Crystal record: TaB4 (P63/mmc)

This crystal was built from WB4 (P63/mmc) by replacing W by Ta.

How was it computed?
r2SCAN: meta-GGA DFT (our DFT code), gave the structure
HSE06: hybrid DFT (our DFT code), relaxed for itself

Computing times, on virtual CPUs of a shared AMD EPYC server
Method | k-points | One run
r2SCAN (our DFT code) | 12×12×3 | 20 s on 1 CPU
SCAN (GPAW) | 12×12×3 | not given
TM (VASP) | 12×12×3 | not given
HSE06 (our DFT code) | 11×11×3 | 52 s on 2 CPUs
HISS+SOC (our DFT code) | 11×11×3 | 2.2 min on 8 CPUs
One run is the wall time to compute the 10-atom cell from scratch, at fixed geometry with those k-points, plus any analysis of its bands, orbitals and charges, which differs between methods.

The resistivity is only the part that phonons cause in a perfect, ordered crystal, by the Boltzmann equation with harmonic phonons and no thermal expansion. In tests, half of 74 compounds measured 1.1 to 2 times r2SCAN's value, or 1.2 to 2.1 times PBEsol's, in part from their defects. A quarter measured more, carbides often several times as much, and a few about a third less than was computed. Spin-orbit coupling is left out, and can matter with Ta: in tests with Ta, W, Re, Ir and Pt, leaving it out put the resistivity 4 to 36% low. The mean over directions is the inverse of the mean conductivity, and is near a polycrystal's value. HSE06 tends to make a metal's bands too wide and its moments too large, so a GGA is often nearer to measurement.

What does the calculation predict?
Property | r2SCAN | HSE06
Formation energy (eV/atom) | −0.250 | −0.257
Volume per atom (Å³) | 8.72 | 8.66
Resistivity from phonons at 300 K (mean over directions), in μΩ cm | 14.4 | n/a
Bulk modulus (GPa) | n/a | 274

It has no band gap in r2SCAN, and the states at the Fermi level are mainly Ta d and B p. It has none in HSE06 or HISS+SOC either.

What is known of its stability?
At 0 K, r2SCAN finds no imaginary vibration in a supercell of 500 atoms.

Where are the atoms?
The crystal is hexagonal (P63/mmc). Its primitive cell in JSON:
{"lattice_angstrom": [[2.9728, 0.0, 0.0], [-1.4864, 2.5745, 0.0], [0.0, 0.0, 11.3971]], "species": ["B", "B", "B", "B", "B", "B", "B", "B", "Ta", "Ta"], "fractional": [[0.3333, 0.6667, 0.0441], [0.6667, 0.3333, 0.9559], [0.6667, 0.3333, 0.5441], [0.3333, 0.6667, 0.4559], [0.3333, 0.6667, 0.6057], [0.6667, 0.3333, 0.3943], [0.6667, 0.3333, 0.1057], [0.3333, 0.6667, 0.8943], [0.3333, 0.6667, 0.25], [0.6667, 0.3333, 0.75]]}